InGa4As5 (I-4)

The starting structure is that of GaAs (F-43m), with 1/5 of the Ga replaced by In in one ordered arrangement.

PBEsol: plane-wave DFT (VASP), gave the structure
SevenNet-0: machine-learned potential, relaxed for itself

Computing times, on virtual CPUs of a shared server
Method | k-points | One run
PBEsol (VASP) | 5×5×5 | 2.5 min on 1 CPU
SCAN (VASP) | 5×5×5 | 6.1 min on 2 CPUs
SevenNet-0 | n/a | under 1 s on 1 CPU
One run is the wall time to compute the 10-atom cell from scratch, at fixed geometry with those k-points, plus any analysis of its bands, orbitals and charges, which differs between methods.

The hardness isn't simulated, but is estimated as 0.151 times the shear modulus, by Teter's empirical rule. In tests on known covalent crystals, that was typically within 20% of the measured hardness, and at times 50% off. It leaves out the hardening of real samples by alloying, dopants and other defects.

The crystal is tetragonal (I-4). Its primitive cell in extended XYZ format, in Å:
10
Lattice="-4.5392 4.5392 2.8739 4.5392 -4.5392 2.8739 4.5392 4.5392 -2.8739" pbc="T T T"
Ga 1.782 3.634 2.878
Ga 0.906 6.321 -0.004
Ga 3.634 -1.782 2.87
Ga 2.757 0.906 0.004
As 0 4.539 1.437
As 3.581 2.643 1.529
As 2.643 5.498 -1.529
As 1.897 -0.958 1.345
As 0.958 1.897 4.403
In 0 0 2.874

In has 4 As at 2.62 Å; Ga has 4 As at 2.45 to 2.46 Å.

Method | Formation energy (eV/atom) | Bulk modulus (GPa) | Vickers hardness estimate (GPa) | Shear modulus (GPa)
PBEsol | −0.286 | 66 | 5.9 | 39
SevenNet-0 | −0.317 | 53 | 3.5 | 23

At 0 K, PBEsol finds no imaginary vibration at the zone centre.